NaSr2O6Br (Fm-3m)

NaSr2O6Br was modelled from NaSr2O6I (Fm-3m) by replacing I by Br.

How was it computed?
PBEsol: plane-wave DFT (VASP), gave the structure
HSE06@PBE: hybrid DFT (GPAW), at the PBEsol geometry
MACE-MPA-0: machine-learned potential, relaxed for itself

Computing times, on virtual CPUs of a shared server
Method | k-points | One run
PBEsol (VASP) | 6×6×6 | not given
SCAN (VASP) | 6×6×6 | not given
HSE06@PBE (GPAW) | 3×3×3 | 1.8 min on 2 CPUs
MACE-MPA-0 | n/a | 1.3 s on 1 CPU
One run is the wall time to compute the 10-atom cell from scratch, at fixed geometry with those k-points, plus any analysis of its bands, orbitals and charges, which differs between methods.

A machine-learned potential finds that this structure, once disturbed, distorts and gains at least 11 meV per atom. The formation energy's elemental references include the Br2 molecule.

What does the calculation predict?
Method | Band gap (eV) | Formation energy (eV/atom) | Volume per atom (Å³) | Bulk modulus (GPa)
PBEsol | 1.00 | −1.541 | 12.40 | n/a
HSE06@PBE | 2.87 | n/a | n/a | n/a
MACE-MPA-0 | n/a | −1.543 | 12.81 | 92

In PBEsol the gap is direct; the valence edge is mainly O p; the conduction edge is mainly O p and Br s.

What is known of its stability?
At 0 K, PBEsol finds it unstable, with imaginary vibration at the zone centre (down to 111i cm⁻¹).

Where are the atoms?
The crystal is cubic (Fm-3m). Its primitive cell in JSON:
{"lattice_angstrom": [[0.0, 3.9584, 3.9584], [3.9584, 0.0, 3.9584], [3.9584, 3.9584, 0.0]], "species": ["O", "O", "O", "O", "O", "O", "Na", "Sr", "Sr", "Br"], "fractional": [[0.7744, 0.2256, 0.2256], [0.2256, 0.7744, 0.7744], [0.2256, 0.7744, 0.2256], [0.7744, 0.2256, 0.7744], [0.2256, 0.2256, 0.7744], [0.7744, 0.7744, 0.2256], [0.5, 0.5, 0.5], [0.25, 0.25, 0.25], [0.75, 0.75, 0.75], [0.0, 0.0, 0.0]]}